Relaxed structures: Ce3FeAlS7

One point defect at a time was put into Ce3FeAlS7: S vacancy (site 1 of 3); S vacancy (site 3 of 3); Ce vacancy. The perfect cell has 24 atoms. Its lattice was held, and the atoms relaxed.

Ce3FeAlS7 (P63), spin-polarized, relaxed in PBEsol:
{"group": "P6_3", "cell": {"a": 9.612, "c": 6.001}, "sites": [["Al", "2b", "1/3", "2/3", 0.9146], ["Ce", "6c", 0.1572, 0.3676, 0.4905], ["Fe", "2a", 0, 0, 0.3122], ["S", "2b", "1/3", "2/3", 0.2834], ["S", "6c", 0.0852, 0.5607, 0.7699], ["S", "6c", 0.0997, 0.2293, 0.0647]]}

A neutral S vacancy (site 1 of 3) in Ce3FeAlS7 (P63), 24-atom cell, spin-polarized, relaxed in PBEsol:
{"group": "P3", "cell": {"a": 9.612, "c": 6.001}, "sites": [["Al", "1b", "1/3", "2/3", 0.9099], ["Al", "1c", "2/3", "1/3", 0.4844], ["Ce", "3d", 0.1593, 0.3674, 0.483], ["Ce", "3d", 0.3736, 0.2096, 0.9857], ["Fe", "1a", 0, 0, 0.3006], ["Fe", "1a", 0, 0, 0.817], ["S", "1b", "1/3", "2/3", 0.2787], ["S", "3d", 0.0819, 0.5554, 0.7676], ["S", "3d", 0.1028, 0.2291, 0.0596], ["S", "3d", 0.2293, 0.1283, 0.5635], ["S", "3d", 0.5305, 0.0939, 0.273]]}
